Relaxed structures: In2CS

One point defect at a time was put into In2CS: S vacancy; In vacancy (4-fold site); S-on-In antisite (4-fold site). The perfect cell has 36 atoms. Its lattice was held, and the atoms relaxed.

A neutral S vacancy in In2CS (P3m1), 36-atom cell, relaxed in PBEsol:
{"group": "R3m", "cell": {"a": 11.37, "c": 19.856}, "sites": [["C", "9b", 0.1099, 0.2199, 0.4829], ["C", "9b", 0.1104, 0.5552, 0.4843], ["C", "9b", 0.111, 0.5555, 0.8168], ["In", "3a", 0, 0, 0.1296], ["In", "3a", 0, 0, 0.4553], ["In", "3a", 0, 0, 0.8024], ["In", "9b", 0.0966, 0.1931, 0.5917], ["In", "9b", 0.108, 0.554, 0.9251], ["In", "9b", 0.1095, 0.5548, 0.5934], ["In", "18c", 0.0003, 0.3323, 0.4629], ["S", "3a", 0, 0, 0.3212], ["S", "3a", 0, 0, 0.9913], ["S", "18c", 0.0018, 0.3275, 0.6565]]}

A neutral In vacancy (4-fold site) in In2CS (P3m1), 36-atom cell, spin-polarized, relaxed in PBEsol:
{"group": "R3m", "cell": {"a": 11.37, "c": 19.856}, "sites": [["C", "3a", 0, 0, 0.2649], ["C", "3a", 0, 0, 0.5745], ["C", "3a", 0, 0, 0.9271], ["C", "18c", 0.0004, 0.3328, 0.5971], ["In", "3a", 0, 0, 0.0357], ["In", "3a", 0, 0, 0.3744], ["In", "9b", 0.2213, 0.4425, 0.5676], ["In", "9b", 0.2218, 0.4436, 0.9085], ["In", "9b", 0.2219, 0.4439, 0.238], ["In", "18c", 0.0107, 0.3423, 0.3733], ["S", "9b", 0.2073, 0.1036, 0.7675], ["S", "9b", 0.22, 0.4401, 0.1004], ["S", "9b", 0.2201, 0.11, 0.1027]]}

A neutral S-on-In antisite (4-fold site) in In2CS (P3m1), 36-atom cell, spin-polarized, relaxed in PBEsol:
{"group": "R3m", "cell": {"a": 11.37, "c": 19.856}, "sites": [["C", "3a", 0, 0, 0.2637], ["C", "3a", 0, 0, 0.5889], ["C", "3a", 0, 0, 0.9297], ["C", "18c", 0.0017, 0.3339, 0.5973], ["In", "3a", 0, 0, 0.0375], ["In", "3a", 0, 0, 0.3725], ["In", "9b", 0.2126, 0.4251, 0.2333], ["In", "9b", 0.2215, 0.1107, 0.9053], ["In", "9b", 0.2219, 0.4437, 0.9092], ["In", "18c", 0.0118, 0.3435, 0.3729], ["S", "3a", 0, 0, 0.6709], ["S", "9b", 0.2189, 0.1094, 0.7729], ["S", "9b", 0.2203, 0.4406, 0.0999], ["S", "9b", 0.222, 0.111, 0.1032]]}
